Relaxed structures: Hf3Zr3FeBi2

In Hf3Zr3FeBi2, one Zr atom in 9 was replaced by Na, Sc or Ti. All runs used one cell of 27 atoms, in which the atoms and the lattice relaxed.

Hf3Zr3FeBi2 (P31m), relaxed in r2SCAN (doubtful: the cell's symmetry or starting geometry may have kept it from a lower structure):
{"group": "P31m", "cell": {"a": 7.858, "c": 3.653}, "sites": [["Bi", "2b", "1/3", "2/3", 0], ["Fe", "1a", 0, 0, 0.5001], ["Hf", "3c", 0, 0.7685, 0.9999], ["Zr", "3c", 0, 0.3898, 0.5001]]}

Hf3Zr3FeBi2 (P31m), relaxed in PBEsol:
{"group": "P31m", "cell": {"a": 7.805, "c": 3.602}, "sites": [["Bi", "2b", "1/3", "2/3", 0], ["Fe", "1a", 0, 0, 0.5001], ["Hf", "3c", 0, 0.7669, 0.9999], ["Zr", "3c", 0, 0.3893, 0.5001]]}

Hf3Zr3FeBi2 (P31m), relaxed in HSE06 (doubtful: the cell's symmetry or starting geometry may have kept it from a lower structure):
{"group": "P31m", "cell": {"a": 7.889, "c": 3.599}, "sites": [["Bi", "2b", "1/3", "2/3", 0.9999], ["Fe", "1a", 0, 0, 0.4997], ["Hf", "3c", 0, 0.2333, 0.0003], ["Zr", "3c", 0, 0.6068, 0.4998]]}

Na substituting for Zr in Hf3Zr3FeBi2 (P31m), 1 in 9, relaxed in r2SCAN:
27
Lattice="7.7191 0 3.7472 -3.8604 6.858 3.7489 -3.8604 -6.858 3.7489" pbc="T T T"
Fe 0.399 0 1.859
Bi 0.023 -4.5 3.708
Hf -0.861 -1.532 3.727
Hf -0.861 1.532 3.727
Bi 0.023 4.5 3.708
Bi -3.835 -2.332 3.783
Bi 3.854 -2.244 3.758
Bi 3.854 2.244 3.758
Bi -3.835 2.332 3.783
Hf 1.735 0 4.002
Zr -2.385 -4.391 5.606
Zr -2.933 0 5.577
Zr -2.385 4.391 5.606
Zr 1.495 -2.678 5.688
Zr 4.657 0 5.683
Zr 1.495 2.678 5.688
Fe -0.356 0 5.765
Hf -5.936 0 7.212
Hf 2.987 -5.332 7.438
Hf 2.987 5.332 7.438
Hf 1.804 0 7.497
Hf -0.85 -1.663 7.564
Hf -0.85 1.663 7.564
Zr 1.496 -2.748 9.334
Na -3.174 0 9.323
Fe -0.07 0 9.3
Zr 1.496 2.748 9.334

Na substituting for Zr in Hf3Zr3FeBi2 (P31m), 1 in 9, relaxed in PBEsol:
27
Lattice="7.6964 0 3.6677 -3.8495 6.8174 3.6703 -3.8495 -6.8174 3.6703" pbc="T T T"
Fe 0.3 0 1.803
Bi 0.023 -4.484 3.632
Hf -0.876 -1.542 3.623
Hf -0.876 1.542 3.623
Bi 0.023 4.484 3.632
Bi -3.836 -2.315 3.704
Bi 3.845 -2.237 3.675
Bi 3.845 2.237 3.675
Bi -3.836 2.315 3.704
Hf 1.734 0 3.893
Zr -2.929 0 5.443
Zr -2.365 -4.315 5.493
Zr -2.365 4.315 5.493
Zr 1.485 -2.655 5.552
Fe -0.276 0 5.627
Zr 4.638 0 5.576
Zr 1.485 2.655 5.552
Hf -5.894 0 7.097
Hf 2.972 -5.283 7.324
Hf 1.806 0 7.331
Hf 2.972 5.283 7.324
Hf -0.851 -1.653 7.395
Hf -0.851 1.653 7.395
Zr 1.477 -2.71 9.147
Na -3.12 0 9.133
Fe -0.042 0 9.122
Zr 1.477 2.71 9.147

Na substituting for Zr in Hf3Zr3FeBi2 (P31m), 1 in 9, relaxed in HSE06:
27
Lattice="7.6983 0 3.7398 -3.8527 6.8623 3.7471 -3.8527 -6.8623 3.7471" pbc="T T T"
Fe 0.458 0 1.851
Bi 0.024 -4.485 3.703
Bi 0.024 4.485 3.703
Bi -3.82 -2.33 3.784
Bi 3.84 -2.244 3.755
Hf -0.859 -1.529 3.759
Hf -0.859 1.529 3.759
Bi 3.84 2.244 3.755
Bi -3.82 2.33 3.784
Hf 1.735 0 3.969
Zr -2.393 -4.435 5.594
Zr -2.918 0 5.606
Zr -2.393 4.435 5.594
Zr 1.493 -2.676 5.698
Zr 4.634 0 5.664
Zr 1.493 2.676 5.698
Fe -0.42 0 5.771
Hf -5.924 0 7.187
Hf 2.972 -5.325 7.374
Hf 2.972 5.325 7.374
Hf 1.799 0 7.516
Hf -0.857 -1.671 7.576
Hf -0.857 1.671 7.576
Zr 1.506 -2.784 9.317
Na -3.192 0 9.305
Fe -0.086 0 9.287
Zr 1.506 2.784 9.317

Sc substituting for Zr in Hf3Zr3FeBi2 (P31m), 1 in 9, relaxed in r2SCAN:
27
Lattice="7.7471 0 3.7207 -3.8759 6.8144 3.7256 -3.8759 -6.8144 3.7256" pbc="T T T"
Fe 0.363 0 1.846
Bi -3.858 -2.301 3.748
Bi 3.859 -2.219 3.721
Hf -0.878 -1.544 3.688
Hf -0.878 1.544 3.688
Bi 3.859 2.219 3.721
Bi -3.858 2.301 3.748
Hf 1.734 0 3.978
Zr -2.976 0 5.544
Zr -2.379 -4.309 5.573
Zr 1.509 -2.691 5.639
Zr 4.699 0 5.623
Zr 1.509 2.691 5.639
Zr -2.379 4.309 5.573
Fe -0.255 0 5.667
Hf -5.984 0 7.175
Bi -3.864 -2.292 7.428
Bi -3.864 2.292 7.428
Hf 2.985 -5.268 7.463
Hf -0.859 -1.644 7.469
Hf 1.786 0 7.459
Hf -0.859 1.644 7.469
Hf 2.985 5.268 7.463
Zr 1.508 -2.736 9.27
Sc -3.002 0 9.315
Fe -0.229 0 9.251
Zr 1.508 2.736 9.27

Sc substituting for Zr in Hf3Zr3FeBi2 (P31m), 1 in 9, relaxed in PBEsol:
27
Lattice="7.7682 0 3.6275 -3.8823 6.7675 3.6236 -3.8823 -6.7675 3.6236" pbc="T T T"
Fe 0.131 0 1.838
Bi -3.883 -2.284 3.635
Bi 3.898 -2.225 3.617
Hf -0.906 -1.569 3.634
Hf -0.906 1.569 3.634
Bi 3.898 2.225 3.617
Bi -3.883 2.284 3.635
Hf 1.803 0 3.743
Zr -2.379 -4.184 5.446
Zr 1.533 -2.655 5.447
Zr -3.046 0 5.392
Zr 1.533 2.655 5.447
Zr -2.379 4.184 5.446
Fe -0.039 0 5.466
Zr 4.725 0 5.494
Hf -5.985 0 7.124
Bi -3.884 -2.255 7.245
Hf -0.886 -1.613 7.206
Hf -0.886 1.613 7.206
Bi -3.884 2.255 7.245
Hf 2.999 -5.218 7.285
Hf 1.822 0 7.256
Hf 2.999 5.218 7.285
Zr 1.5 -2.656 9.045
Sc -2.953 0 9.048
Fe -0.155 0 9.011
Zr 1.5 2.656 9.045

Sc substituting for Zr in Hf3Zr3FeBi2 (P31m), 1 in 9, relaxed in HSE06:
27
Lattice="7.6865 0 3.7374 -3.8472 6.8225 3.7458 -3.8472 -6.8225 3.7458" pbc="T T T"
Fe 0.479 0 1.853
Bi 3.83 -2.225 3.745
Hf -0.867 -1.548 3.735
Hf -0.867 1.548 3.735
Bi 3.83 2.225 3.745
Bi -3.821 -2.312 3.772
Bi -3.821 2.312 3.772
Hf 1.723 0 4.008
Zr -2.364 -4.371 5.595
Zr -2.942 0 5.588
Zr 4.634 0 5.646
Zr -2.364 4.371 5.595
Zr 1.5 -2.696 5.681
Fe -0.392 0 5.677
Zr 1.5 2.696 5.681
Hf -5.94 0 7.186
Hf 2.966 -5.27 7.469
Bi -3.827 -2.312 7.457
Hf -0.836 -1.645 7.515
Hf 1.782 0 7.506
Hf -0.836 1.645 7.515
Bi -3.827 2.312 7.457
Hf 2.966 5.27 7.469
Zr 1.511 -2.765 9.311
Fe -0.329 0 9.311
Zr 1.511 2.765 9.311
Sc -3.007 0 9.36

Ti substituting for Zr in Hf3Zr3FeBi2 (P31m), 1 in 9, relaxed in r2SCAN:
27
Lattice="7.8026 0 3.6788 -3.8963 6.7921 3.6678 -3.8963 -6.7921 3.6678" pbc="T T T"
Fe 0.025 0 1.973
Hf -0.926 -1.629 3.709
Hf 1.872 0 3.691
Hf -0.926 1.629 3.709
Zr -3.115 0 5.424
Fe 0.04 0 5.398
Zr -2.375 -4.116 5.55
Zr 1.573 -2.675 5.458
Zr 1.573 2.675 5.458
Zr -2.375 4.116 5.55
Zr 4.732 0 5.6
Hf -0.873 -1.581 7.2
Hf -0.873 1.581 7.2
Bi 0.078 -4.565 7.308
Hf 1.793 0 7.265
Bi 0.078 4.565 7.308
Hf 3.043 -5.254 7.448
Bi 3.876 -2.299 7.352
Bi -3.894 -2.188 7.372
Hf -6.047 0 7.418
Bi -3.894 2.188 7.372
Bi 3.876 2.299 7.352
Hf 3.043 5.254 7.448
Fe -0.384 0 9.139
Zr 1.495 -2.613 9.186
Ti -2.749 0 9.157
Zr 1.495 2.613 9.186

Ti substituting for Zr in Hf3Zr3FeBi2 (P31m), 1 in 9, relaxed in PBEsol:
27
Lattice="7.7643 0 3.6155 -3.8777 6.7491 3.606 -3.8777 -6.7491 3.606" pbc="T T T"
Fe 0.018 0 1.904
Hf -0.921 -1.613 3.642
Hf 1.853 0 3.616
Hf -0.921 1.613 3.642
Fe 0.038 0 5.346
Zr -2.377 -4.095 5.447
Zr 1.557 -2.641 5.376
Zr -3.071 0 5.354
Zr 1.557 2.641 5.376
Zr -2.377 4.095 5.447
Zr 4.729 0 5.487
Hf -0.882 -1.596 7.11
Hf -0.882 1.596 7.11
Bi 0.064 -4.546 7.176
Bi 3.861 -2.268 7.228
Hf 1.789 0 7.195
Bi 3.861 2.268 7.228
Bi 0.064 4.546 7.176
Hf 3.015 -5.194 7.293
Bi -3.88 -2.178 7.253
Hf -6.008 0 7.251
Bi -3.88 2.178 7.253
Hf 3.015 5.194 7.293
Zr 1.493 -2.621 9.028
Ti -2.744 0 9.002
Fe -0.322 0 8.98
Zr 1.493 2.621 9.028

Ti substituting for Zr in Hf3Zr3FeBi2 (P31m), 1 in 9, relaxed in HSE06:
27
Lattice="7.7888 0 3.6659 -3.8877 6.8002 3.6514 -3.8877 -6.8002 3.6514" pbc="T T T"
Fe -0.045 0 1.962
Hf 1.863 0 3.674
Hf -0.924 -1.639 3.757
Hf -0.924 1.639 3.757
Zr 1.588 -2.711 5.422
Zr -3.168 0 5.386
Fe 0.051 0 5.389
Zr 1.588 2.711 5.422
Zr -2.352 -4.101 5.543
Zr -2.352 4.101 5.543
Zr 4.743 0 5.609
Hf -0.88 -1.596 7.13
Hf -0.88 1.596 7.13
Hf 1.821 0 7.173
Bi 0.1 -4.575 7.289
Bi 3.873 -2.319 7.318
Bi -3.895 -2.196 7.332
Bi -3.895 2.196 7.332
Bi 3.873 2.319 7.318
Bi 0.1 4.575 7.289
Hf 3.06 -5.281 7.399
Hf 3.06 5.281 7.399
Hf -6.015 0 7.48
Zr 1.496 -2.589 9.144
Ti -2.737 0 9.097
Fe -0.427 0 9.06
Zr 1.496 2.589 9.144
